Crystal record: RbMgInBr6 (P312)

This crystal was modelled from RbCdInCl6 (P312) by replacing Cl by Br, then replacing Cd by Mg.

How was it computed?
Structure relaxed by r2SCAN in our DFT code. Relaxed separately: the hybrid HSE06 (our DFT code) and PBEsol (our DFT code).

Computing times, on virtual CPUs of a shared AMD EPYC server
Method | k-points | One run
r2SCAN (our DFT code) | 5×5×4 | 50 s on 1 CPU
PBEsol (our DFT code) | 5×5×4 | 35 s on 1 CPU
r2SCAN+D3(BJ)-ATM (our DFT code) | 5×5×4 | 69 s on 2 CPUs
B3PW91 (VASP) | 3×3×2 | not given
HSE06 (our DFT code) | 3×3×2 | 65 s on 1 CPU
One run is the wall time to compute the 9-atom cell from scratch, at fixed geometry with those k-points, plus any analysis of its bands, orbitals and charges, which differs between methods. Semilocal runs correct the energies, forces and stresses of B3PW91 (VASP) and HSE06 (our DFT code) for a coarse k-mesh, and a single run's time leaves them out.

The formation energy's elemental references include the Br2 molecule. The HSE06 k-mesh is coarse, which can put its gap about 0.05 eV off.

Where are the atoms?
{"space_group": "P312 (No. 149)", "abc_angstrom": [6.933, 6.933, 7.734], "angles": [90, 90, 120], "sites": [["Br", "6l", 0.0016, 0.6338, 0.3006], ["Rb", "1a", 0, 0, 0], ["Mg", "1d", 0.3333, 0.6667, 0.5], ["In", "1f", 0.6667, 0.3333, 0.5]]}

Rb has 6 Br at 3.45 Å; Mg has 6 Br at 2.68 Å; In has 6 Br at 2.70 Å.

What does the calculation predict?
Property | Method and value
Band gap (eV) | r2SCAN gives 3.37, HSE06 gives 4.02, PBEsol gives 2.81
Formation energy (eV/atom) | r2SCAN gives −1.602, HSE06 gives −1.469, PBEsol gives −1.418
Volume per atom (Å³) | r2SCAN gives 35.77, HSE06 gives 36.32, PBEsol gives 35.01
Mean static permittivity | r2SCAN gives 6.1, PBEsol gives 6.6
Bulk modulus (GPa) | HSE06 gives 14, PBEsol gives 14
Harmonic-mean electron mass (m_e) | r2SCAN gives 0.677, HSE06 gives 0.591, PBEsol gives 0.559

In r2SCAN the gap is nearly direct; the valence edge is mainly Br p; the conduction edge is mainly In s and Br p.

What is known of its stability?
At 0 K, r2SCAN finds no imaginary vibration at the zone centre.